Relaxed structures: Co2RhNiP2

A uniaxial stress strained Co2RhNiP2 along [0001]. Positive strain is tensile. Indices refer to the conventional cell of the ordered crystal (P-62m). The atoms and the rest of the lattice relaxed, so that the only stress is the imposed one.

Co2RhNiP2 (P-62m), -1% uniaxial strain along [0001], spin-polarized, relaxed in PBE:
{"group": "P-62m", "cell": {"a": 6.046, "c": 6.615}, "sites": [["Co", "6i", 0, 0.6117, 0.2789], ["Ni", "3g", 0, 0.2648, 0.5], ["P", "2c", "1/3", "2/3", 0], ["P", "2d", "1/3", "2/3", 0.5], ["P", "2e", 0, 0, 0.2615], ["Rh", "3f", 0, 0.2701, 0]]}

Co2RhNiP2 (P-62m), +1% uniaxial strain along [0001], spin-polarized, relaxed in PBE:
{"group": "P-62m", "cell": {"a": 6.003, "c": 6.749}, "sites": [["Co", "6i", 0, 0.6105, 0.2758], ["Ni", "3g", 0, 0.2632, 0.5], ["P", "2c", "1/3", "2/3", 0], ["P", "2d", "1/3", "2/3", 0.5], ["P", "2e", 0, 0, 0.2605], ["Rh", "3f", 0, 0.2692, 0]]}

Co2RhNiP2 (P-62m), +2% uniaxial strain along [0001], spin-polarized, relaxed in PBE:
{"group": "P-62m", "cell": {"a": 5.983, "c": 6.816}, "sites": [["Co", "6i", 0, 0.6099, 0.2745], ["Ni", "3g", 0, 0.2625, 0.5], ["P", "2c", "1/3", "2/3", 0], ["P", "2d", "1/3", "2/3", 0.5], ["P", "2e", 0, 0, 0.2601], ["Rh", "3f", 0, 0.2689, 0]]}

Co2RhNiP2 (P-62m), +2% uniaxial strain along [0001], other dimensions held, spin-polarized, relaxed in PBE:
{"group": "P-62m", "cell": {"a": 6.024, "c": 6.816}, "sites": [["Co", "6i", 0, 0.6111, 0.2756], ["Ni", "3g", 0, 0.2632, 0.5], ["P", "2c", "1/3", "2/3", 0], ["P", "2d", "1/3", "2/3", 0.5], ["P", "2e", 0, 0, 0.2601], ["Rh", "3f", 0, 0.2694, 0]]}
